Relaxed structures: PtBi2

In PtBi2, one Pt atom in 9 was replaced by Pd or Au. All runs used one cell of 27 atoms, in which the atoms and the lattice relaxed.

Pd substituting for Pt in PtBi2 (P31m), 1 in 9, relaxed in PBE (VASP):
27
Lattice="3.3289 -5.7908 -6.2779 -6.693 0 -6.2967 3.3289 5.7908 -6.2779" pbc="T T T"
Bi -0.024 0 -16.701
Bi -2.055 -3.516 -14.274
Bi 4.029 0 -14.261
Bi -2.055 3.516 -14.274
Pt -0.897 -1.515 -12.569
Pd 1.704 0 -12.582
Pt -0.897 1.515 -12.569
Bi -0.03 -3.861 -11.233
Bi -3.373 -1.938 -11.239
Bi 3.313 -1.926 -11.229
Bi -3.373 1.938 -11.239
Bi 3.313 1.926 -11.229
Bi -0.03 3.861 -11.233
Bi -0.031 0 -10.424
Bi -2.036 -3.504 -7.977
Bi 1.3 -2.269 -7.973
Bi -2.61 0 -7.985
Bi 4.059 0 -7.964
Bi 1.3 2.269 -7.973
Bi -2.036 3.504 -7.977
Pt 2.458 -4.286 -6.283
Pt -0.878 -1.503 -6.272
Pt -4.949 0 -6.308
Pt 1.731 0 -6.282
Pt -0.878 1.503 -6.272
Pt 2.458 4.286 -6.283
Bi -0.011 0 -4.114

Au substituting for Pt in PtBi2 (P31m), 1 in 9, relaxed in PBE (VASP):
27
Lattice="3.3547 -5.8056 -6.3229 -6.653 0 -6.2928 3.3547 5.8056 -6.3229" pbc="T T T"
Bi 0.056 0 -16.774
Bi 4.129 0 -14.376
Bi -1.993 -3.522 -14.326
Bi -1.993 3.522 -14.326
Pt -0.823 -1.53 -12.635
Au 1.756 0 -12.608
Pt -0.823 1.53 -12.635
Bi 0.043 -3.875 -11.286
Bi 3.424 -1.995 -11.254
Bi -3.297 -1.935 -11.285
Bi -3.297 1.935 -11.285
Bi 3.424 1.995 -11.254
Bi 0.043 3.875 -11.286
Bi -0.121 0 -10.425
Bi -2.015 -3.443 -8.048
Bi 1.327 -2.277 -8.026
Bi -2.603 0 -7.993
Bi 4.085 0 -8.024
Bi 1.327 2.277 -8.026
Bi -2.015 3.443 -8.048
Pt 2.486 -4.294 -6.325
Pt -0.833 -1.507 -6.302
Pt -4.924 0 -6.294
Pt 1.76 0 -6.329
Pt -0.833 1.507 -6.302
Pt 2.486 4.294 -6.325
Bi 0.015 0 -4.137
